Tetragonal Ta4VC4 from first principles

This crystal was derived from Ta4NbC4 (I4/m) by replacing Nb by V.

VASP relaxed the cell in r2SCAN, with PBE PAW potentials (C, V_sv, Ta_pv), a 520 eV cutoff, Gaussian smearing of 0.1 eV. A copy was also relaxed with the machine-learned potential MACE-MPA-0.

Computing times, on virtual CPUs of a shared Intel Xeon server
Method | k-points | One run
r2SCAN (VASP) | 9×9×9 | 95 s on 8 CPUs
MACE-MPA-0 | n/a | under 1 s on 1 CPU
One run is the wall time to compute the 9-atom cell from scratch, at fixed geometry with those k-points, plus any analysis of its bands, orbitals and charges, which differs between methods.

The formation energy's elemental references include diamond-cubic C. The density of states is a broadened average over interpolated bands, and can be 20% or more from the value at the Fermi level itself.

The crystal is tetragonal (I4/m). Its primitive cell in POSCAR format:
Ta4VC4
1.0
-3.4484 3.4484 2.2296
3.4484 -3.4484 2.2296
3.4484 3.4484 -2.2296
C V Ta
4 1 4
Direct
0.0959 0.7064 0.8023
0.9041 0.2936 0.1977
0.2936 0.0959 0.3895
0.7064 0.9041 0.6105
0 0 0
0.1926 0.3901 0.5827
0.8074 0.6099 0.4173
0.6099 0.1926 0.8024
0.3901 0.8074 0.1976

Formation energy (eV/atom): r2SCAN gives −0.711, MACE-MPA-0 gives −0.643
Volume per atom (Å³): r2SCAN gives 11.78, MACE-MPA-0 gives 11.80
Bulk modulus (GPa): MACE-MPA-0 gives 256
Density of states at E_F (states/eV per atom): r2SCAN gives 0.38

It has no band gap in r2SCAN, and the states at the Fermi level are mainly V d and Ta d.

At 0 K, MACE-MPA-0 finds no imaginary vibration in a supercell of 72 atoms.